Relaxed structures from a DFT study of interstitial Fe in MgO (Fm-3m)

They can include metastable forms and reference structures, such as a clean host or a free molecule. Learned potentials proposed many of the starting structures, and made any amorphous part.

A periodic cell (FeMg80O80, charge +1, atomic moments summing to 2.9 μB), relaxed in r2SCAN:
161
Lattice="-4.204 8.408 8.408 -8.408 8.408 -4.204 -4.204 -8.408 8.408" pbc="T T T"
Mg -8.414 6.35 -2.124
O -6.305 6.347 -2.12
O -8.402 8.423 -2.104
O -4.048 2.067 0.031
Mg -2.046 2.095 0.009
Mg -4.139 4.222 0.006
O -6.146 4.407 -0.012
Mg -8.709 4.503 0.043
O -8.441 6.403 0.004
Mg -6.285 6.389 0.003
Mg -8.412 8.444 0.007
Mg -10.481 10.52 0.041
O -10.507 12.611 0.01
O -4.217 0.013 2.084
Mg -2.081 0.005 2.109
O -10.52 2.106 2.1
Mg -8.409 2.089 2.1
O -2.062 2.101 2.134
Mg -10.554 4.203 2.13
O -8.42 4.216 2.063
Mg -6.293 4.206 2.106
O -4.188 4.193 2.116
O -10.515 6.313 2.1
O -6.312 6.318 2.107
Mg -8.406 6.352 2.132
Mg -10.512 8.419 2.119
O -8.413 8.424 2.114
O -10.504 10.515 2.12
Mg -8.402 10.514 2.118
Mg -10.51 12.617 2.104
Mg -6.334 -0.132 2.241
Mg -4.073 2.13 2.242
O -6.237 2.032 2.262
Mg -6.315 -2.129 4.244
O -4.228 -2.083 4.209
Mg -2.184 -2.019 4.21
Mg -12.596 0.003 4.197
O -10.506 0.011 4.195
Mg -8.418 0.002 4.222
Mg -4.216 0.01 4.236
O -2.121 0.025 4.211
O -12.601 2.103 4.207
Mg -10.51 2.105 4.201
O -8.411 2.104 4.198
Mg -12.61 4.207 4.211
O -10.509 4.207 4.2
Mg -8.41 4.202 4.201
O -6.311 4.205 4.202
Mg -4.204 4.215 4.225
O -12.608 6.304 4.207
Mg -10.511 6.308 4.211
O -8.411 6.307 4.204
Mg -6.308 6.306 4.206
O -4.213 6.298 4.205
O -10.509 8.411 4.216
Mg -8.409 8.415 4.217
O -6.312 8.406 4.211
Mg -10.509 10.514 4.194
O -8.409 10.512 4.22
O -10.509 12.633 4.184
O -12.604 14.722 4.196
O -6.31 -0.029 4.252
Mg -6.306 2.098 4.256
O -4.177 2.105 4.254
Mg -12.73 10.457 6.182
Mg -10.457 12.732 6.18
O -8.398 -4.199 6.303
Mg -6.301 -4.211 6.317
O -4.215 -4.202 6.313
Mg -8.392 -2.081 6.317
O -6.303 -2.108 6.323
Mg -4.213 -2.101 6.32
Mg -10.508 0.02 6.302
O -8.409 0.01 6.311
Mg -6.308 -0.005 6.324
O -4.203 -0.001 6.32
Mg -12.596 2.108 6.314
O -10.509 2.107 6.304
Mg -8.416 2.105 6.303
O -6.31 2.102 6.31
Mg -4.2 2.106 6.319
O -12.603 4.203 6.31
Mg -10.508 4.2 6.302
O -8.409 4.198 6.299
Mg -6.311 4.207 6.303
O -4.207 4.21 6.311
Mg -12.607 6.296 6.306
O -10.505 6.295 6.305
Mg -8.408 6.284 6.294
O -6.307 6.305 6.307
Mg -4.203 6.31 6.302
O -12.616 8.395 6.298
Mg -10.515 8.399 6.315
O -8.405 8.403 6.326
Mg -6.286 8.405 6.296
O -10.532 10.531 6.263
Mg -8.4 10.515 6.319
O -12.672 12.671 6.286
Fe -11.355 11.369 7.991
O -6.288 -4.201 8.419
O -8.379 -2.07 8.414
Mg -6.298 -2.094 8.417
O -10.51 0.02 8.412
Mg -8.401 0.011 8.413
O -6.3 0.007 8.413
Mg -4.202 -0.017 8.4
O -12.604 2.109 8.422
Mg -10.51 2.105 8.412
O -8.418 2.103 8.403
Mg -6.337 2.102 8.384
O -4.22 2.105 8.388
Mg -12.609 4.2 8.414
O -10.507 4.192 8.41
Mg -8.409 4.19 8.401
O -6.31 4.198 8.399
Mg -4.214 4.218 8.394
Mg -10.504 6.248 8.412
O -12.615 6.286 8.413
O -8.38 6.262 8.409
Mg -6.275 6.276 8.404
O -10.476 8.25 8.437
Mg -12.628 8.345 8.407
Mg -8.262 8.262 8.382
O -6.262 8.38 8.411
O -12.809 10.357 8.385
Mg -9.996 9.993 8.88
Mg -6.282 -4.195 10.523
Mg -8.408 -2.099 10.512
O -6.303 -2.109 10.515
Mg -10.512 0.01 10.522
O -8.418 0.001 10.514
Mg -6.327 -0.019 10.514
O -10.514 2.102 10.519
Mg -8.427 2.099 10.506
O -6.346 2.102 10.49
O -12.611 4.199 10.516
Mg -10.512 4.189 10.518
O -8.422 4.2 10.509
Mg -6.349 4.211 10.487
O -14.712 6.308 10.507
Mg -12.621 6.284 10.516
O -10.51 6.267 10.54
Mg -8.413 6.286 10.517
O -6.323 6.324 10.519
Mg -14.717 8.409 10.5
O -12.6 8.392 10.518
Mg -6.316 -2.11 12.614
Mg -8.419 -0.014 12.612
O -6.335 -0.029 12.61
Mg -10.513 2.097 12.623
O -8.426 2.098 12.613
Mg -6.385 2.08 12.608
Mg -12.595 4.202 12.604
O -10.512 4.196 12.624
Mg -8.441 4.206 12.616
O -6.402 4.238 12.614
Mg -14.711 6.338 12.586
O -12.613 6.304 12.62
O -8.405 0 14.711
O -10.502 2.097 14.72
Mg -8.412 2.099 14.717

A periodic cell (FeMg39O39, charge +3, net moment 5 μB), relaxed in HSE06:
79
Lattice="-6.306 4.204 6.306 -6.306 -6.306 4.204 6.306 4.204 6.306" pbc="T T T"
Mg -0.073 -0.026 0.077
O -2.094 -2.129 2.1
Mg -2.107 -0.089 2.113
O -0.018 -0.017 2.129
O -4.19 -2.129 4.201
Mg -2.098 -2.146 4.203
Mg -4.205 -0.083 4.209
O -2.091 -0.08 4.216
Mg 0.073 -0.109 4.203
O -4.212 2.087 4.2
O 0.065 2.065 4.216
Mg 2.124 2.068 4.196
Mg -4.192 -4.172 4.267
Mg -1.791 1.778 4.495
Mg 2.115 4.116 6.237
Mg -6.237 -4.237 6.308
O -4.195 -4.232 6.315
O -6.244 -2.12 6.289
Mg -4.183 -2.124 6.309
O -2.113 -2.142 6.303
O -4.187 0 6.288
O 0.002 -0.036 6.301
Mg -6.236 0.051 6.301
O -6.291 2.104 6.293
O 2.117 2.074 6.305
O -0.004 4.179 6.296
O 4.185 4.191 6.331
Mg -2.117 -0.095 6.365
Mg -4.203 2.088 6.366
O -2.087 2.072 6.351
Mg 0.073 2.085 6.364
O -4.217 4.19 6.355
Mg -2.103 4.184 6.36
O -8.406 -2.137 8.392
Mg -6.237 -2.125 8.4
O -4.195 -2.129 8.393
Mg -2.125 -2.136 8.412
Mg -8.413 0.034 8.391
O -6.325 -0.039 8.375
Mg -4.211 -0.03 8.389
O -2.118 -0.028 8.406
Mg -0.072 0.03 8.395
Mg -6.307 2.074 8.405
O -4.215 2.074 8.405
Mg -2.118 2.074 8.405
O 0 2.074 8.406
Mg 2.117 2.075 8.406
Mg -0.073 4.118 8.416
O 2.086 4.133 8.403
Mg -4.211 4.178 8.421
O -2.119 4.176 8.405
Mg -6.381 -0.03 10.426
Mg -4.202 2.06 10.444
Mg 0.07 2.064 10.449
Mg -2.115 4.242 10.448
O -8.428 -0.043 10.478
O -4.217 -0.042 10.453
Mg -2.102 -0.036 10.451
O -0.004 -0.03 10.515
O -6.29 2.044 10.518
O -2.088 2.076 10.461
O -4.186 4.147 10.523
O 0.002 4.184 10.509
O -2.113 6.29 10.508
Mg -0.071 6.283 10.513
Mg -4.515 -0.314 12.311
Mg -1.799 2.366 12.322
Mg -8.432 -0.023 12.603
O -6.372 -0.042 12.6
O -2.095 -0.021 12.62
Mg -6.377 2.068 12.604
O -4.206 2.056 12.617
Mg -4.206 4.232 12.601
O -2.092 4.227 12.595
Mg -2.097 6.294 12.607
Fe -3.153 1.016 13.663
O -6.37 2.089 14.72
O -4.22 4.222 14.712
Mg -4.511 2.362 15.004

A periodic cell (FeMg39O39, charge +2, net moment 4 μB), relaxed in HSE06:
79
Lattice="-6.306 4.204 6.306 -6.306 -6.306 4.204 6.306 4.204 6.306" pbc="T T T"
Mg -1.967 -0.154 1.971
O -2.102 -2.127 2.113
O 0.026 -0.023 2.102
Fe -3.146 1.636 3.156
Mg -4.21 -4.226 4.187
O -4.199 -2.123 4.204
Mg -2.115 -2.123 4.202
Mg 0.05 -0.013 4.194
O -2.131 0.12 4.168
O 0.148 2.1 4.234
Mg 2.148 2.088 4.213
Mg -4.343 -0.152 4.329
O -4.384 2.104 4.358
Mg -1.652 2.249 4.64
Mg -6.222 -4.219 6.278
O -4.19 -4.218 6.296
O -6.288 -2.115 6.302
Mg -4.196 -2.133 6.322
O -2.124 -2.078 6.281
Mg -6.342 -0.009 6.314
O -4.215 -0.012 6.32
Mg -2.117 0.001 6.346
O -0.003 0.012 6.294
O -6.343 2.088 6.327
O -4.201 4.188 6.305
O 0.003 4.191 6.309
O 4.209 4.185 6.284
Mg -4.235 2.099 6.371
O -2.07 2.102 6.44
Mg 0.137 2.092 6.439
O 2.142 2.108 6.352
Mg -2.132 4.231 6.378
O -8.395 -2.186 8.413
Mg -6.225 -2.073 8.379
O -4.18 -2.108 8.398
Mg -2.104 -2.108 8.401
Mg -8.436 -0.031 8.379
O -6.337 -0.021 8.377
Mg -4.199 -0.007 8.371
O -2.089 -0.008 8.4
Mg 0.009 -0.018 8.41
Mg -6.292 2.071 8.4
O -4.211 2.094 8.405
Mg -2.093 2.095 8.444
O 0.048 2.11 8.445
Mg 2.13 2.067 8.435
Mg -4.2 4.195 8.405
O -2.117 4.195 8.426
Mg -0.052 4.194 8.43
O 2.136 4.327 8.448
Mg -6.439 -0.02 10.384
O -4.242 -0.006 10.377
Mg -2.076 -0.018 10.434
Mg -4.195 2.134 10.442
Mg -4.182 -2.111 10.468
O -8.446 -0.018 10.476
O 0.029 -0.022 10.48
O -6.326 2.091 10.509
O -2.109 2.08 10.501
Mg -0.019 2.057 10.516
O -4.193 4.185 10.517
Mg -2.112 4.183 10.509
O -0.031 4.181 10.517
O -2.119 6.293 10.513
Mg -0.088 6.3 10.528
Mg -4.648 0.144 12.183
O -1.928 0.001 12.445
Mg -8.457 -0.003 12.609
O -6.455 -0.003 12.575
O -4.224 2.026 12.592
Mg -6.384 2.15 12.615
Mg -2.078 2.091 12.583
Mg -4.199 4.177 12.605
O -2.123 4.163 12.611
Mg -2.105 6.267 12.598
O -6.322 2.092 14.691
Mg -4.232 2.094 14.724
O -4.201 4.168 14.69
Mg -6.286 2.088 16.787

A periodic cell (FeMg39O39, charge +1, net moment 3 μB), relaxed in HSE06:
79
Lattice="-6.306 4.204 6.306 -6.306 -6.306 4.204 6.306 4.204 6.306" pbc="T T T"
Mg -2.032 -0.242 1.914
O -2.105 -2.171 2.083
O -0.017 -0.023 2.092
Fe -2.777 1.48 3.232
Mg -4.227 -4.217 4.185
O -4.228 -2.141 4.207
Mg -2.121 -2.135 4.213
O -2.14 -0.108 4.224
Mg -0.02 -0.007 4.196
O -4.345 2.057 4.235
O 0.118 2.122 4.245
Mg 2.125 2.087 4.208
Mg -4.334 -0.125 4.264
Mg -1.653 2.534 4.699
Mg -6.263 -4.208 6.283
O -4.21 -4.221 6.301
O -6.284 -2.09 6.309
Mg -4.199 -2.122 6.307
O -2.121 -2.107 6.311
Mg -6.329 -0.001 6.301
O -4.219 -0.009 6.308
Mg -2.123 -0.006 6.313
O -0.013 0.003 6.3
O -6.33 2.091 6.307
Mg -4.223 2.088 6.312
O 2.13 2.083 6.325
O -4.204 4.187 6.298
O -0.036 4.175 6.284
Mg 2.097 4.186 6.288
O 4.199 4.169 6.263
O -2.09 2.115 6.443
Mg 0.121 2.064 6.428
O -4.184 -2.098 8.404
Mg -2.108 -2.112 8.396
O -8.384 -1.999 8.444
Mg -6.2 -2.007 8.371
Mg -8.43 0.004 8.391
O -6.303 0.011 8.393
Mg -4.193 0.009 8.389
O -2.106 -0.012 8.398
Mg 0 -0.028 8.405
Mg -6.286 2.07 8.402
O -4.217 2.098 8.403
Mg -2.11 2.1 8.438
O 0.006 2.082 8.434
Mg 2.097 2.064 8.429
Mg -4.225 4.19 8.415
O -2.124 4.214 8.429
Mg -0.037 4.175 8.418
O 2.053 4.167 8.395
Mg -2.097 -0.009 10.432
O -8.438 0.015 10.514
Mg -6.373 0.001 10.452
O -4.247 -0.014 10.458
O 0.02 -0.028 10.47
O -6.321 2.09 10.504
Mg -4.215 2.114 10.481
O -2.121 2.108 10.479
Mg -0.03 2.06 10.513
O -4.222 4.19 10.508
Mg -2.123 4.184 10.498
O -0.044 4.174 10.511
O -2.119 6.289 10.504
Mg -0.055 6.288 10.508
Mg -8.454 -1.994 10.628
Mg -4.483 0.059 12.403
O -1.934 0.13 12.373
Mg -8.442 0.01 12.626
O -6.398 -0.012 12.575
Mg -6.357 2.124 12.604
O -4.229 2.068 12.596
Mg -2.095 2.119 12.586
Mg -4.211 4.173 12.602
O -2.118 4.179 12.594
Mg -2.108 6.245 12.566
O -6.319 2.083 14.692
Mg -4.215 2.071 14.698
O -4.215 4.178 14.693
Mg -6.293 2.089 16.779

A periodic cell (FeMg39O39, net moment 2 μB), relaxed in HSE06:
79
Lattice="-6.306 4.204 6.306 -6.306 -6.306 4.204 6.306 4.204 6.306" pbc="T T T"
O -2.103 -2.134 2.109
Mg -2.062 -0.078 2.064
O 0.033 -0.036 2.097
Fe -3.277 1.796 3.246
Mg -4.208 -4.225 4.179
O -4.207 -2.134 4.213
Mg -2.101 -2.114 4.206
O -2.025 -0.067 4.237
Mg 0.021 -0.019 4.193
O 0.14 2.108 4.237
Mg 2.141 2.088 4.204
Mg -4.27 -0.116 4.26
O -4.487 2.073 4.472
Mg -1.694 2.306 4.559
Mg -6.257 -4.239 6.284
O -4.191 -4.215 6.294
O -6.3 -2.129 6.309
Mg -4.2 -2.131 6.31
O -2.12 -2.106 6.311
Mg -6.335 -0.016 6.301
O -4.207 -0.036 6.323
Mg -2.106 0 6.303
O -0.004 0.024 6.309
O 2.132 2.071 6.31
O -4.191 4.2 6.314
O 0.012 4.195 6.304
Mg 2.123 4.181 6.298
O 4.208 4.167 6.276
O -6.368 2.083 6.35
Mg -4.223 2.091 6.377
O -2.048 2.114 6.416
Mg 0.108 2.09 6.412
Mg -2.108 4.245 6.368
O 2.078 4.113 8.345
Mg -6.223 -2.052 8.389
O -4.179 -2.113 8.4
Mg -2.103 -2.109 8.406
Mg -8.423 -0.009 8.382
O -6.301 0.004 8.375
Mg -4.189 -0.007 8.37
O -2.092 -0.012 8.398
Mg 0.014 -0.026 8.409
Mg -6.312 2.088 8.398
O -4.193 2.102 8.394
Mg -2.076 2.088 8.434
O 0.019 2.077 8.439
Mg 2.119 2.071 8.422
Mg -4.198 4.206 8.393
O -2.1 4.197 8.423
Mg 0.011 4.191 8.42
O -8.3 -2.028 8.488
Mg -6.412 -0.018 10.397
O -4.239 -0.002 10.37
Mg -4.196 2.166 10.421
O -8.437 0.005 10.502
Mg -2.087 -0.04 10.467
O 0.029 -0.028 10.479
O -6.3 2.067 10.492
O -2.111 2.069 10.508
Mg -0.016 2.058 10.523
O -4.192 4.209 10.476
Mg -2.104 4.17 10.517
O -0.032 4.157 10.512
O -2.115 6.285 10.507
Mg -0.09 6.289 10.518
Mg -4.583 0.252 12.192
O -1.933 -0.108 12.452
O -4.298 2.193 12.495
Mg -8.437 -0.002 12.607
O -6.426 0.005 12.555
Mg -2.135 2.003 12.643
Mg -6.381 2.169 12.608
Mg -4.2 4.197 12.594
O -2.114 4.163 12.605
Mg -2.108 6.277 12.617
Mg 0.009 8.381 12.596
Mg -4.196 2.036 14.695
O -6.326 2.097 14.693
O -4.198 4.168 14.696

A periodic cell (FeMg39O39, charge -1, net moment 1 μB), relaxed in HSE06:
79
Lattice="-6.306 4.204 6.306 -6.306 -6.306 4.204 6.306 4.204 6.306" pbc="T T T"
O -2.098 -2.136 2.109
Mg -2.058 -0.06 2.094
O 0.052 -0.053 2.103
Mg -4.2 -4.237 4.164
O -4.205 -2.135 4.224
Mg -2.111 -2.119 4.211
Mg -4.221 -0.062 4.243
Mg 0.012 -0.013 4.201
Mg 2.133 2.096 4.213
O -2.028 -0.097 4.279
O 0.118 2.108 4.253
O -4.446 1.963 4.465
Mg -1.766 2.265 4.531
Mg -6.226 -4.239 6.284
O -4.187 -4.216 6.296
O -6.288 -2.128 6.313
Mg -4.202 -2.122 6.309
O -2.13 -2.108 6.331
O -4.206 -0.05 6.347
Mg -6.332 -0.026 6.297
Mg -2.119 0.002 6.321
O -0.033 0.051 6.321
O -6.363 2.083 6.348
O 2.127 2.075 6.31
Mg -6.293 4.179 6.289
O -4.188 4.186 6.308
O 0.024 4.198 6.333
Mg 2.121 4.196 6.343
O 4.205 4.158 6.274
Mg -4.226 2.08 6.364
O -2.057 2.114 6.419
Mg 0.087 2.104 6.405
Mg -2.101 4.24 6.368
Mg -6.236 -2.067 8.402
O -4.185 -2.12 8.415
Mg -2.106 -2.12 8.417
Mg -8.421 -0.012 8.38
O -6.297 0.008 8.374
Mg -4.198 -0.013 8.38
O -2.095 -0.02 8.408
Mg 0.027 -0.031 8.41
Mg -6.314 2.085 8.397
O -4.19 2.101 8.39
Mg -2.074 2.087 8.435
O 0.007 2.068 8.442
Mg 2.116 2.058 8.434
O 2.071 4.048 8.383
Mg -4.193 4.203 8.386
O -2.1 4.196 8.424
Mg 0.028 4.195 8.434
O -8.256 -1.99 8.549
Fe 3.074 6.037 9.378
Mg -6.416 -0.025 10.399
O -4.261 0.007 10.37
Mg -4.204 2.194 10.407
O -8.441 0.013 10.516
Mg -2.095 -0.036 10.469
O 0.058 -0.032 10.457
O -6.32 2.065 10.481
O -2.12 2.075 10.5
Mg -0.009 2.06 10.528
O -0.041 4.148 10.516
O -4.193 4.237 10.457
Mg -2.102 4.171 10.525
O -2.111 6.284 10.514
Mg -0.054 6.279 10.513
Mg -4.627 0.386 12.193
O -1.823 -0.137 12.386
O -4.392 2.305 12.426
Mg -8.44 -0.003 12.617
O -6.449 0.011 12.555
Mg -6.412 2.206 12.611
Mg -4.207 4.229 12.596
O -2.115 4.165 12.606
Mg -2.104 6.28 12.621
Mg -2.16 1.944 12.659
Mg -4.156 1.946 14.645
O -6.321 2.084 14.693
O -4.19 4.17 14.693

A periodic cell (FeMg39O39, charge -2), relaxed in HSE06:
79
Lattice="-6.306 4.204 6.306 -6.306 -6.306 4.204 6.306 4.204 6.306" pbc="T T T"
O -2.116 -2.135 2.092
O 0.063 -0.056 2.101
Mg -2.06 -0.045 2.051
Fe -3.093 1.764 3.212
Mg -4.208 -4.243 4.147
O -4.225 -2.137 4.218
Mg -2.129 -2.117 4.193
O -2.093 -0.135 4.219
Mg -4.264 -0.05 4.24
Mg -0.04 0.012 4.19
Mg 2.136 2.091 4.216
O 0.154 2.127 4.275
O -4.563 1.896 4.499
Mg -1.712 2.497 4.586
O 4.193 4.136 6.234
Mg -6.239 -4.241 6.304
O -4.194 -4.213 6.297
O -6.28 -2.128 6.319
Mg -4.203 -2.12 6.298
O -2.132 -2.106 6.32
Mg -6.34 -0.021 6.293
Mg -2.122 0.031 6.265
O -0.047 0.05 6.304
Mg -4.206 2.08 6.347
O 2.127 2.071 6.316
O -4.185 4.184 6.318
Mg 2.122 4.199 6.338
O -4.2 -0.058 6.351
O -6.392 2.091 6.361
Mg 0.096 2.099 6.411
O 0.052 4.204 6.36
O -2.033 2.137 6.456
O -4.173 -2.109 8.41
Mg -2.108 -2.111 8.394
Mg -6.191 -2.011 8.403
Mg -8.425 0.01 8.371
O -6.26 0.046 8.374
Mg -4.187 0.007 8.376
O -2.096 -0.016 8.387
Mg 0.039 -0.048 8.388
Mg -6.318 2.096 8.393
O -4.185 2.103 8.392
Mg -2.072 2.091 8.441
O 0.014 2.07 8.441
Mg 2.109 2.073 8.432
O 2.069 4.086 8.383
Mg -4.199 4.199 8.398
O -2.103 4.209 8.436
Mg 0.024 4.196 8.439
O -8.149 -1.87 8.653
Mg -6.395 -0.003 10.422
O -4.262 0.004 10.385
Mg -2.089 -0.043 10.422
O 0.072 -0.034 10.423
Mg -4.234 2.164 10.426
O -8.449 0.045 10.549
Mg -0.024 2.046 10.533
O -6.354 2.08 10.455
O -2.127 2.061 10.487
Mg -2.122 4.143 10.537
O -0.079 4.117 10.513
O -4.201 4.235 10.457
O -2.126 6.28 10.503
Mg -0.101 6.273 10.521
Mg -8.404 -2.014 10.615
O -1.782 -0.201 12.269
Mg -4.532 0.273 12.293
O -4.443 2.285 12.387
Mg -8.445 0.008 12.621
O -6.438 0.007 12.557
Mg -6.404 2.174 12.585
Mg -4.205 4.196 12.595
O -2.12 4.18 12.603
Mg -2.117 6.278 12.615
Mg 0.013 8.386 12.585
Mg -2.175 1.817 12.679
Mg -4.143 1.821 14.626
O -6.337 2.077 14.684
O -4.19 4.188 14.681

A periodic cell (FeMg39O39, charge -2, net moment 2 μB), relaxed in HSE06:
79
Lattice="-6.306 4.204 6.306 -6.306 -6.306 4.204 6.306 4.204 6.306" pbc="T T T"
O -2.114 -2.128 2.093
Mg -2.086 -0.058 2.053
O 0.038 -0.04 2.096
Fe -3.068 1.806 3.249
Mg -4.213 -4.234 4.164
O -4.225 -2.135 4.21
Mg -2.119 -2.119 4.205
Mg -4.262 -0.065 4.217
O -2.068 -0.142 4.238
Mg -0.026 -0.003 4.192
Mg 2.132 2.084 4.206
O 0.141 2.119 4.254
O -4.505 1.952 4.424
Mg -1.676 2.509 4.622
Mg -6.261 -4.239 6.291
O -4.199 -4.218 6.295
O -6.292 -2.127 6.317
Mg -4.202 -2.12 6.297
O -2.123 -2.113 6.322
Mg -6.334 -0.019 6.291
O -4.205 -0.04 6.33
Mg -2.114 0.007 6.279
O -0.021 0.026 6.307
O -6.372 2.084 6.344
Mg -4.216 2.081 6.332
O 2.128 2.066 6.31
O 4.196 4.148 6.251
O -4.187 4.184 6.309
O 0.018 4.195 6.324
Mg 2.113 4.181 6.306
O -2.047 2.124 6.442
Mg 0.108 2.08 6.419
O 2.035 4.103 8.347
O -4.178 -2.104 8.405
Mg -2.106 -2.113 8.396
Mg -6.197 -2.001 8.391
Mg -8.42 0.026 8.381
O -6.27 0.043 8.378
Mg -4.186 0.01 8.375
O -2.096 -0.019 8.392
Mg 0.027 -0.046 8.398
Mg -6.312 2.101 8.392
O -4.195 2.102 8.393
Mg -2.086 2.087 8.436
O 0.005 2.064 8.439
Mg 2.105 2.073 8.426
Mg -4.205 4.195 8.401
O -2.106 4.206 8.434
Mg -0.004 4.178 8.427
O -8.211 -1.884 8.591
Mg -6.39 0 10.422
O -4.249 -0.003 10.397
Mg -2.085 -0.042 10.434
O 0.049 -0.036 10.448
Mg -4.225 2.145 10.444
O -8.439 0.041 10.54
O -6.328 2.077 10.473
O -2.127 2.066 10.495
Mg -0.025 2.053 10.527
O -0.061 4.135 10.509
O -4.207 4.211 10.474
Mg -2.119 4.152 10.529
O -2.122 6.28 10.506
Mg -0.088 6.276 10.523
Mg -8.417 -2.004 10.611
O -1.867 -0.145 12.33
Mg -4.537 0.167 12.284
O -4.362 2.21 12.456
Mg -8.443 0.008 12.624
O -6.424 -0.002 12.565
Mg -6.376 2.153 12.592
Mg -4.205 4.183 12.593
O -2.118 4.167 12.603
Mg -2.113 6.277 12.61
Mg 0.01 8.381 12.587
Mg -2.16 1.928 12.677
Mg -4.144 1.934 14.649
O -6.327 2.078 14.686
O -4.196 4.175 14.688

A periodic cell (FeMg39O39, charge +3, net moment 5 μB), relaxed in DD-RSH-CAM:
79
Lattice="-6.306 4.204 6.306 -6.306 -6.306 4.204 6.306 4.204 6.306" pbc="T T T"
Mg -0.082 -0.024 0.084
O -2.096 -2.13 2.1
Mg -2.104 -0.087 2.112
O -0.014 -0.02 2.131
O -4.189 -2.124 4.201
Mg -2.099 -2.142 4.205
Mg -4.208 -0.077 4.213
O -2.091 -0.083 4.217
Mg 0.079 -0.116 4.205
O -4.207 2.09 4.197
O 0.07 2.063 4.218
Mg 2.125 2.067 4.192
Mg -4.192 -4.166 4.272
Mg -1.772 1.761 4.513
Mg 2.115 4.11 6.233
Mg -6.245 -4.239 6.308
O -4.201 -4.23 6.313
O -6.239 -2.118 6.288
Mg -4.183 -2.123 6.312
O -2.109 -2.14 6.305
O -4.183 -0.002 6.293
O 0.004 -0.037 6.305
Mg -6.226 0.058 6.299
O -6.293 2.105 6.297
O 2.116 2.07 6.303
O -0.005 4.174 6.295
O 4.182 4.187 6.33
Mg -2.116 -0.099 6.37
Mg -4.204 2.086 6.362
O -2.087 2.071 6.355
Mg 0.076 2.084 6.368
O -4.22 4.192 6.359
Mg -2.102 4.187 6.353
O -8.41 -2.14 8.388
Mg -6.244 -2.122 8.4
O -4.2 -2.132 8.396
Mg -2.126 -2.139 8.413
Mg -8.412 0.031 8.392
O -6.323 -0.035 8.374
Mg -4.21 -0.031 8.393
O -2.118 -0.028 8.41
Mg -0.076 0.035 8.396
Mg -6.308 2.074 8.405
O -4.214 2.074 8.405
Mg -2.12 2.074 8.405
O -0.001 2.075 8.406
Mg 2.118 2.075 8.406
Mg -0.076 4.114 8.415
O 2.087 4.128 8.403
Mg -4.208 4.179 8.418
O -2.117 4.177 8.4
Mg -6.389 -0.032 10.419
O -4.219 -0.043 10.45
Mg -4.202 2.061 10.447
Mg 0.075 2.065 10.445
Mg -2.118 4.246 10.441
O -8.43 -0.039 10.48
Mg -2.101 -0.039 10.457
O -0.004 -0.025 10.515
O -6.291 2.042 10.515
O -2.087 2.077 10.457
O -4.186 4.148 10.52
O 0 4.185 10.505
O -2.108 6.288 10.506
Mg -0.063 6.283 10.515
Mg -4.535 -0.334 12.294
Mg -1.779 2.384 12.303
Mg -8.433 -0.019 12.602
O -6.378 -0.043 12.598
O -2.101 -0.021 12.624
Mg -6.371 2.069 12.602
O -4.204 2.052 12.618
Mg -4.205 4.226 12.599
O -2.089 4.231 12.594
Mg -2.099 6.291 12.606
Fe -3.153 1.017 13.663
O -6.376 2.09 14.723
O -4.22 4.225 14.714
Mg -4.531 2.38 15.023

A periodic cell (FeMg39O39, charge +2, net moment 4 μB), relaxed in DD-RSH-CAM:
79
Lattice="-6.306 4.204 6.306 -6.306 -6.306 4.204 6.306 4.204 6.306" pbc="T T T"
Mg -1.96 -0.148 1.966
O -2.11 -2.12 2.116
O 0.027 -0.022 2.101
Fe -3.147 1.666 3.156
Mg -4.208 -4.228 4.187
O -4.192 -2.114 4.2
Mg -2.114 -2.122 4.202
Mg 0.049 -0.014 4.196
O -2.131 0.145 4.172
O 0.158 2.096 4.236
Mg 2.15 2.086 4.211
Mg -4.354 -0.144 4.335
O -4.4 2.117 4.376
Mg -1.638 2.236 4.651
Mg -6.223 -4.215 6.269
O -4.188 -4.215 6.295
O -6.283 -2.113 6.302
Mg -4.196 -2.131 6.323
O -2.126 -2.077 6.279
Mg -6.341 -0.013 6.317
O -4.211 -0.013 6.321
O 0.009 0.008 6.298
O -6.352 2.085 6.335
O -4.202 4.188 6.312
O 0.004 4.19 6.308
O 4.211 4.189 6.285
Mg -2.111 0.001 6.351
Mg -4.245 2.099 6.372
O -2.067 2.099 6.444
Mg 0.146 2.092 6.445
O 2.143 2.107 6.356
Mg -2.133 4.226 6.379
O -8.399 -2.213 8.41
Mg -6.225 -2.078 8.377
O -4.182 -2.109 8.398
Mg -2.106 -2.108 8.405
Mg -8.441 -0.036 8.377
O -6.346 -0.025 8.378
Mg -4.198 -0.007 8.372
O -2.087 -0.008 8.401
Mg 0.013 -0.022 8.411
Mg -6.298 2.071 8.4
O -4.218 2.093 8.405
Mg -2.097 2.094 8.439
O 0.052 2.111 8.443
Mg 2.13 2.067 8.436
Mg -4.2 4.195 8.405
O -2.115 4.195 8.424
Mg -0.051 4.196 8.428
O 2.136 4.352 8.445
Mg -6.447 -0.024 10.378
O -4.246 -0.005 10.372
Mg -2.069 -0.013 10.433
Mg -4.192 2.131 10.437
Mg -4.182 -2.108 10.465
O -8.448 -0.021 10.472
O 0.037 -0.017 10.473
O -6.33 2.091 10.506
O -2.105 2.084 10.492
Mg -0.014 2.061 10.512
O -4.198 4.178 10.521
Mg -2.117 4.181 10.508
O -0.037 4.181 10.517
O -2.118 6.291 10.516
Mg -0.086 6.301 10.538
Mg -4.66 0.132 12.173
O -1.911 0.013 12.427
Mg -8.456 -0.005 12.612
O -6.461 -0.003 12.573
O -4.225 2.001 12.592
Mg -6.391 2.149 12.615
Mg -2.071 2.085 12.574
Mg -4.192 4.169 12.607
O -2.121 4.159 12.614
Mg -2.107 6.27 12.599
O -6.329 2.093 14.693
Mg -4.24 2.088 14.732
O -4.196 4.164 14.689
Mg -6.284 2.09 16.786
